Relaxed structures: LaYMo2N6

Biaxial strain was applied to LaYMo2N6 in the (010) plane. Positive strain is tensile. Indices refer to the conventional cell of the ordered crystal (Amm2). The atoms and the rest of the lattice relaxed, so that the only stress is the imposed one.

LaYMo2N6 (Amm2), -0.75% biaxial strain in the (010) plane, relaxed in r2SCAN:
{"group": "Amm2", "cell": {"a": 6.115, "b": 3.505, "c": 13.301}, "sites": [["La", "2b", 0.5, 0, 0.18], ["Mo", "2a", 0, 0, 0.5719], ["Mo", "2b", 0.5, 0, 0.4267], ["N", "2a", 0, 0, 0.0061], ["N", "2b", 0.5, 0, 0.9896], ["N", "4c", 0.2197, 0, 0.6612], ["N", "4c", 0.2675, 0, 0.3424], ["Y", "2a", 0, 0, 0.8186]]}

LaYMo2N6 (Amm2), -0.75% biaxial strain in the (010) plane, relaxed in PBEsol:
{"group": "Amm2", "cell": {"a": 6.053, "b": 3.498, "c": 13.148}, "sites": [["La", "2a", 0, 0, 0.8191], ["Mo", "2a", 0, 0, 0.5717], ["Mo", "2b", 0.5, 0, 0.4297], ["N", "2a", 0, 0, 0.0092], ["N", "2b", 0.5, 0, 0.995], ["N", "4c", 0.2339, 0, 0.6578], ["N", "4c", 0.2788, 0, 0.3384], ["Y", "2b", 0.5, 0, 0.1828]]}

LaYMo2N6 (Amm2), -1.5% biaxial strain in the (010) plane, relaxed in r2SCAN:
{"group": "Amm2", "cell": {"a": 6.069, "b": 3.527, "c": 13.2}, "sites": [["La", "2a", 0, 0, 0.8202], ["Mo", "2a", 0, 0, 0.5724], ["Mo", "2b", 0.5, 0, 0.4291], ["N", "2a", 0, 0, 0.0105], ["N", "2b", 0.5, 0, 0.994], ["N", "4c", 0.2337, 0, 0.6573], ["N", "4c", 0.2792, 0, 0.339], ["Y", "2b", 0.5, 0, 0.1812]]}

LaYMo2N6 (Amm2), -1.5% biaxial strain in the (010) plane, relaxed in PBEsol:
{"group": "Amm2", "cell": {"a": 6.007, "b": 3.521, "c": 13.048}, "sites": [["La", "2a", 0, 0, 0.8193], ["Mo", "2a", 0, 0, 0.5707], ["Mo", "2b", 0.5, 0, 0.4307], ["N", "2a", 0, 0, 0.0093], ["N", "2b", 0.5, 0, 0.995], ["N", "4c", 0.2351, 0, 0.6575], ["N", "4c", 0.2776, 0, 0.3387], ["Y", "2b", 0.5, 0, 0.1825]]}

LaYMo2N6 (Amm2), -2.25% biaxial strain in the (010) plane, relaxed in r2SCAN:
{"group": "Amm2", "cell": {"a": 6.023, "b": 3.55, "c": 13.1}, "sites": [["La", "2a", 0, 0, 0.8204], ["Mo", "2a", 0, 0, 0.5714], ["Mo", "2b", 0.5, 0, 0.4301], ["N", "2a", 0, 0, 0.0108], ["N", "2b", 0.5, 0, 0.9939], ["N", "4c", 0.2349, 0, 0.657], ["N", "4c", 0.278, 0, 0.3392], ["Y", "2b", 0.5, 0, 0.1809]]}

LaYMo2N6 (Amm2), -2.25% biaxial strain in the (010) plane, relaxed in PBEsol:
{"group": "Amm2", "cell": {"a": 5.962, "b": 3.545, "c": 12.949}, "sites": [["La", "2b", 0.5, 0, 0.1805], ["Mo", "2a", 0, 0, 0.5682], ["Mo", "2b", 0.5, 0, 0.4304], ["N", "2a", 0, 0, 0.0051], ["N", "2b", 0.5, 0, 0.9903], ["N", "4c", 0.2236, 0, 0.661], ["N", "4c", 0.2636, 0, 0.3428], ["Y", "2a", 0, 0, 0.8178]]}

LaYMo2N6 (Amm2), -2.25% biaxial strain in the (010) plane, other dimensions held, relaxed in r2SCAN:
{"group": "Amm2", "cell": {"a": 6.023, "b": 3.485, "c": 13.1}, "sites": [["La", "2a", 0, 0, 0.8185], ["Mo", "2a", 0, 0, 0.5708], ["Mo", "2b", 0.5, 0, 0.4308], ["N", "2a", 0, 0, 0.008], ["N", "2b", 0.5, 0, 0.9966], ["N", "4c", 0.2343, 0, 0.6567], ["N", "4c", 0.2791, 0, 0.3396], ["Y", "2b", 0.5, 0, 0.1826]]}

LaYMo2N6 (Amm2), -2.25% biaxial strain in the (010) plane, other dimensions held, relaxed in PBEsol:
{"group": "Amm2", "cell": {"a": 5.962, "b": 3.477, "c": 12.949}, "sites": [["La", "2a", 0, 0, 0.8175], ["Mo", "2a", 0, 0, 0.569], ["Mo", "2b", 0.5, 0, 0.4326], ["N", "2a", 0, 0, 0.0067], ["N", "2b", 0.5, 0, 0.9979], ["N", "4c", 0.2357, 0, 0.6567], ["N", "4c", 0.2775, 0, 0.3394], ["Y", "2b", 0.5, 0, 0.184]]}
